Monoclinic Hf2ZrN from first principles

Hf2ZrN was modelled from Hf3N (P6322) by replacing 33.3% of the Hf by Zr in an ordered pattern.

How was it computed?
r2SCAN: meta-GGA DFT, gave the structure
HSE06: hybrid DFT, relaxed for itself
PBEsol: plane-wave DFT, relaxed for itself

Computing times, on virtual CPUs of a shared AMD EPYC server
Method | k-points | One run
r2SCAN | 8×8×8 | 2.1 min on 2 CPUs
PBEsol | 8×8×8 | 2.7 min on 1 CPU
HSE06 | 7×7×7 | 2 min on 8 CPUs
HSE12s | 7×7×7 | 2.1 min on 8 CPUs
One run is the wall time to compute the 8-atom cell from scratch, at fixed geometry with those k-points, plus any analysis of its bands, orbitals and charges, which differs between methods.

HSE06 tends to make a metal's bands too wide and its moments too large, so a GGA is often nearer to measurement. The density of states is a broadened average over interpolated bands, and can be 20% or more from the value at the Fermi level itself.

What does the calculation predict?
Property | Method and value
Formation energy (eV/atom) | r2SCAN gives −1.049, HSE06 gives −1.015, PBEsol gives −1.029
Volume per atom (Å³) | r2SCAN gives 17.69, HSE06 gives 17.69, PBEsol gives 17.25
Bulk modulus (GPa) | PBEsol gives 156
Density of states within 0.4 eV of E_F (states/eV per atom) | r2SCAN gives 0.50, HSE06 gives 0.31, PBEsol gives 0.62
Shear modulus (GPa) | PBEsol gives 77
Debye temperature from elasticity (K) | PBEsol gives 337

It has no band gap in r2SCAN, and the states at the Fermi level are mainly Hf d and Zr d. It has none in HSE06 or HSE12s either.

What is known of its stability?
At 0 K, r2SCAN finds no imaginary vibration at the zone centre.

Where are the atoms?
The crystal is monoclinic (C2). Its primitive cell in POSCAR format:
Hf2ZrN
1.0
5.5883 0.0146 -0.0169
-2.7815 4.8468 -0.0169
-0.0158 -0.0273 5.2162
N Zr Hf
2 2 4
Direct
0.3348 0.6652 0.75
0.6669 0.3331 0.25
0.3468 0.0007 0.5003
0.9993 0.6532 0.9997
0.3488 0.3507 0.0011
0.9988 0.3447 0.501
0.6553 0.0012 0.999
0.6493 0.6512 0.4989